Relaxed structures: AgGaSeS

In AgGaSeS, every Ga atom was replaced by Al or In. Each began in the structure of AgGaSeS, and the atoms and the lattice relaxed within its symmetry.

AgGaSeS (I212121), relaxed in LAK (VASP):
{"group": "I2_12_12_1", "cell": {"a": 5.911, "b": 6.112, "c": 10.798}, "sites": [["Ag", "4c", 0, 0.25, 0.6085], ["Ga", "4c", 0, 0.25, 0.1219], ["S", "4b", 0.25, 0.052, 0], ["Se", "4a", 0.2194, 0.5, 0.25]]}

AgAlSeS (I212121), relaxed in LAK (VASP):
{"group": "I2_12_12_1", "cell": {"a": 5.901, "b": 6.076, "c": 10.651}, "sites": [["Ag", "4c", 0, 0.25, 0.6112], ["Al", "4c", 0, 0.25, 0.1198], ["S", "4b", 0.25, 0.0591, 0], ["Se", "4a", 0.2101, 0.5, 0.25]]}

AgAlSeS (I212121), relaxed in LDA (CP2K):
{"group": "I2_12_12_1", "cell": {"a": 5.62, "b": 5.784, "c": 10.683}, "sites": [["Ag", "4c", 0, 0.25, 0.6074], ["Al", "4c", 0, 0.25, 0.1218], ["S", "4b", 0.25, 0.0437, 0], ["Se", "4a", 0.2287, 0.5, 0.25]]}

AgInSeS (I212121), relaxed in LAK (VASP):
{"group": "I2_12_12_1", "cell": {"a": 6.078, "b": 6.216, "c": 11.762}, "sites": [["Ag", "4c", 0, 0.25, 0.6096], ["In", "4c", 0, 0.25, 0.1229], ["S", "4b", 0.25, 0.0262, 0], ["Se", "4a", 0.2451, 0.5, 0.25]]}

AgInSeS (I212121), relaxed in LDA (CP2K):
{"group": "I2_12_12_1", "cell": {"a": 5.815, "b": 5.926, "c": 11.555}, "sites": [["Ag", "4c", 0, 0.25, 0.6095], ["In", "4c", 0, 0.25, 0.1238], ["S", "4b", 0.25, 0.0109, 0], ["Se", "4a", 0.2384, 0.5, 0.75]]}

AgInSeS (I212121), held on the lattice of AgGaSeS, relaxed in r2SCAN (VASP):
{"group": "I2_12_12_1", "cell": {"a": 5.758, "b": 5.981, "c": 10.712}, "sites": [["Ag", "4c", 0, 0.25, 0.594], ["In", "4c", 0, 0.25, 0.1317], ["S", "4b", 0.25, 0.0255, 0], ["Se", "4a", 0.2279, 0.5, 0.75]]}

AgInSeS (I212121), held on the lattice of AgGaSeS, relaxed in PBEsol (VASP):
{"group": "I2_12_12_1", "cell": {"a": 5.675, "b": 5.872, "c": 10.801}, "sites": [["Ag", "4c", 0, 0.25, 0.5954], ["In", "4c", 0, 0.25, 0.1322], ["S", "4b", 0.25, 0.0221, 0], ["Se", "4a", 0.2213, 0.5, 0.75]]}

AgInSeS (I212121), held on the lattice of AgGaSeS, relaxed in LAK (VASP):
{"group": "I2_12_12_1", "cell": {"a": 5.936, "b": 6.089, "c": 10.827}, "sites": [["Ag", "4c", 0, 0.25, 0.6013], ["In", "4c", 0, 0.25, 0.127], ["S", "4b", 0.25, 0.025, 0], ["Se", "4a", 0.2416, 0.5, 0.75]]}

AgInSeS (I212121), held on the lattice of AgGaSeS, relaxed in LDA (CP2K):
{"group": "I2_12_12_1", "cell": {"a": 5.616, "b": 5.822, "c": 10.768}, "sites": [["Ag", "4c", 0, 0.25, 0.5963], ["In", "4c", 0, 0.25, 0.1325], ["S", "4b", 0.25, 0.0218, 0], ["Se", "4a", 0.2201, 0.5, 0.75]]}
